Relaxed structures: RuCoCu2

In RuCoCu2, one Ru atom in 9 was replaced by Mn, Pd or Ag. All runs used one cell of 36 atoms, in which the atoms and the lattice relaxed.

RuCoCu2 (P4/mmm), spin-polarized, relaxed in r2SCAN:
{"group": "P4/mmm", "cell": {"a": 2.518, "c": 7.663}, "sites": [["Co", "1c", 0.5, 0.5, 0], ["Cu", "2g", 0, 0, 0.2397], ["Ru", "1d", 0.5, 0.5, 0.5]]}

RuCoCu2 (P4/mmm), spin-polarized, relaxed in HSE06:
{"group": "P4/mmm", "cell": {"a": 2.502, "c": 8.015}, "sites": [["Co", "1c", 0.5, 0.5, 0], ["Cu", "2g", 0, 0, 0.2446], ["Ru", "1d", 0.5, 0.5, 0.5]]}

RuCoCu2 (P4/mmm), spin-polarized, relaxed in HSE03:
{"group": "P4/mmm", "cell": {"a": 2.504, "c": 8.005}, "sites": [["Co", "1c", 0.5, 0.5, 0], ["Cu", "2g", 0, 0, 0.2444], ["Ru", "1d", 0.5, 0.5, 0.5]]}

Mn substituting for Ru in RuCoCu2 (P4/mmm), 1 in 9, spin-polarized, relaxed in r2SCAN:
{"group": "P4/mmm", "cell": {"a": 7.531, "c": 7.669}, "sites": [["Co", "1a", 0, 0, 0], ["Co", "4j", 0.3333, 0.3333, 0], ["Co", "4l", 0, 0.3325, 0], ["Cu", "2h", 0.5, 0.5, 0.2397], ["Cu", "8r", 0.1669, 0.1669, 0.2409], ["Cu", "8t", 0.1665, 0.5, 0.2397], ["Mn", "1b", 0, 0, 0.5], ["Ru", "4k", 0.3331, 0.3331, 0.5], ["Ru", "4m", 0, 0.3323, 0.5]]}

Mn substituting for Ru in RuCoCu2 (P4/mmm), 1 in 9, spin-polarized, relaxed in PBEsol:
{"group": "P4/mmm", "cell": {"a": 7.467, "c": 7.587}, "sites": [["Co", "1a", 0, 0, 0], ["Co", "4j", 0.3341, 0.3341, 0], ["Co", "4l", 0, 0.3329, 0], ["Cu", "2h", 0.5, 0.5, 0.2399], ["Cu", "8r", 0.1661, 0.1661, 0.2393], ["Cu", "8t", 0.1665, 0.5, 0.2383], ["Mn", "1b", 0, 0, 0.5], ["Ru", "4k", 0.3319, 0.3319, 0.5], ["Ru", "4m", 0, 0.3314, 0.5]]}

Pd substituting for Ru in RuCoCu2 (P4/mmm), 1 in 9, spin-polarized, relaxed in r2SCAN:
{"group": "P4/mmm", "cell": {"a": 7.572, "c": 7.64}, "sites": [["Co", "1a", 0, 0, 0], ["Co", "4j", 0.3328, 0.3328, 0], ["Co", "4l", 0, 0.3316, 0], ["Cu", "2h", 0.5, 0.5, 0.2386], ["Cu", "8r", 0.1674, 0.1674, 0.2415], ["Cu", "8t", 0.1672, 0.5, 0.2382], ["Pd", "1b", 0, 0, 0.5], ["Ru", "4k", 0.3337, 0.3337, 0.5], ["Ru", "4m", 0, 0.3411, 0.5]]}

Pd substituting for Ru in RuCoCu2 (P4/mmm), 1 in 9, spin-polarized, relaxed in PBEsol:
{"group": "P4/mmm", "cell": {"a": 7.527, "c": 7.535}, "sites": [["Co", "1a", 0, 0, 0], ["Co", "4j", 0.3334, 0.3334, 0], ["Co", "4l", 0, 0.3308, 0], ["Cu", "2h", 0.5, 0.5, 0.2387], ["Cu", "8r", 0.1672, 0.1672, 0.2407], ["Cu", "8t", 0.168, 0.5, 0.2352], ["Pd", "1b", 0, 0, 0.5], ["Ru", "4k", 0.3326, 0.3326, 0.5], ["Ru", "4m", 0, 0.3452, 0.5]]}

Pd substituting for Ru in RuCoCu2 (P4/mmm), 1 in 9, spin-polarized, relaxed in HSE06:
{"group": "P4/mmm", "cell": {"a": 7.627, "c": 7.872}, "sites": [["Co", "1a", 0, 0, 0], ["Co", "4j", 0.3336, 0.3336, 0], ["Co", "4l", 0, 0.3322, 0], ["Cu", "2h", 0.5, 0.5, 0.243], ["Cu", "8r", 0.1673, 0.1673, 0.2457], ["Cu", "8t", 0.1676, 0.5, 0.2424], ["Pd", "1b", 0, 0, 0.5], ["Ru", "4k", 0.335, 0.335, 0.5], ["Ru", "4m", 0, 0.3408, 0.5]]}

Pd substituting for Ru in RuCoCu2 (P4/mmm), 1 in 9, spin-polarized, relaxed in HSE03:
{"group": "P4/mmm", "cell": {"a": 7.635, "c": 7.863}, "sites": [["Co", "1a", 0, 0, 0], ["Co", "4j", 0.3334, 0.3334, 0], ["Co", "4l", 0, 0.3322, 0], ["Cu", "2h", 0.5, 0.5, 0.2432], ["Cu", "8r", 0.1673, 0.1673, 0.2456], ["Cu", "8t", 0.1676, 0.5, 0.2423], ["Pd", "1b", 0, 0, 0.5], ["Ru", "4k", 0.3347, 0.3347, 0.5], ["Ru", "4m", 0, 0.3407, 0.5]]}

Ag substituting for Ru in RuCoCu2 (P4/mmm), 1 in 9, spin-polarized, relaxed in r2SCAN:
{"group": "P4/mmm", "cell": {"a": 7.591, "c": 7.634}, "sites": [["Ag", "1b", 0, 0, 0.5], ["Co", "1a", 0, 0, 0], ["Co", "4j", 0.3335, 0.3335, 0], ["Co", "4l", 0, 0.3311, 0], ["Cu", "2h", 0.5, 0.5, 0.2392], ["Cu", "8r", 0.1687, 0.1687, 0.2407], ["Cu", "8t", 0.1676, 0.5, 0.2375], ["Ru", "4k", 0.3334, 0.3334, 0.5], ["Ru", "4m", 0, 0.3443, 0.5]]}

Ag substituting for Ru in RuCoCu2 (P4/mmm), 1 in 9, spin-polarized, relaxed in PBEsol:
{"group": "P4/mmm", "cell": {"a": 7.552, "c": 7.514}, "sites": [["Ag", "1b", 0, 0, 0.5], ["Co", "1a", 0, 0, 0], ["Co", "4j", 0.3344, 0.3344, 0], ["Co", "4l", 0, 0.3315, 0], ["Cu", "2h", 0.5, 0.5, 0.2397], ["Cu", "8r", 0.1682, 0.1682, 0.239], ["Cu", "8t", 0.1681, 0.5, 0.2351], ["Ru", "4k", 0.3322, 0.3322, 0.5], ["Ru", "4m", 0, 0.3459, 0.5]]}

Ag substituting for Ru in RuCoCu2 (P4/mmm), 1 in 9, spin-polarized, relaxed in HSE06:
{"group": "P4/mmm", "cell": {"a": 7.655, "c": 7.866}, "sites": [["Ag", "1b", 0, 0, 0.5], ["Co", "1a", 0, 0, 0], ["Co", "4j", 0.3331, 0.3331, 0], ["Co", "4l", 0, 0.3315, 0], ["Cu", "2h", 0.5, 0.5, 0.2435], ["Cu", "8r", 0.169, 0.169, 0.2451], ["Cu", "8t", 0.1682, 0.5, 0.2416], ["Ru", "4k", 0.3348, 0.3348, 0.5], ["Ru", "4m", 0, 0.3438, 0.5]]}

Ag substituting for Ru in RuCoCu2 (P4/mmm), 1 in 9, spin-polarized, relaxed in HSE03:
{"group": "P4/mmm", "cell": {"a": 7.661, "c": 7.859}, "sites": [["Ag", "1b", 0, 0, 0.5], ["Co", "1a", 0, 0, 0], ["Co", "4j", 0.3331, 0.3331, 0], ["Co", "4l", 0, 0.3316, 0], ["Cu", "2h", 0.5, 0.5, 0.2435], ["Cu", "8r", 0.169, 0.169, 0.245], ["Cu", "8t", 0.1681, 0.5, 0.2416], ["Ru", "4k", 0.3346, 0.3346, 0.5], ["Ru", "4m", 0, 0.3438, 0.5]]}
